Relaxed structures: HfSnS4

In a sheet of HfSnS4, every S atom was replaced by Se or Te. Each began in the structure of HfSnS4, and the atoms and the in-plane lattice relaxed within its symmetry.

A sheet of HfSnSe4, relaxed in PBE (Quantum ESPRESSO):
6
Lattice="6.7429 0 0 0 3.7777 0 0 0 16.0855" pbc="T T F"
Se 5.682 1.889 6.45
Se 2.21 0 6.456
Hf 0 0 8.043
Sn 3.371 1.889 8.043
Se 4.533 0 9.63
Se 1.061 1.889 9.636

A sheet of HfSnTe4, relaxed in PBE (Quantum ESPRESSO):
6
Lattice="7.2548 0 0 0 3.9852 0 0 0 16.3462" pbc="T T F"
Te 2.302 0 6.407
Te 6.124 1.993 6.398
Hf 0 0 8.173
Sn 3.627 1.993 8.173
Te 4.953 0 9.939
Te 1.131 1.993 9.949

A sheet of HfSnSe4, held on the lattice of HfSnS4, relaxed in PBE (Quantum ESPRESSO):
6
Lattice="6.4395 0 0 0 3.665 0 0 0 15.9251" pbc="T T F"
Se 2.115 0 6.314
Se 5.426 1.833 6.313
Hf 0 0 7.963
Sn 3.22 1.833 7.963
Se 4.324 0 9.611
Se 1.014 1.833 9.612
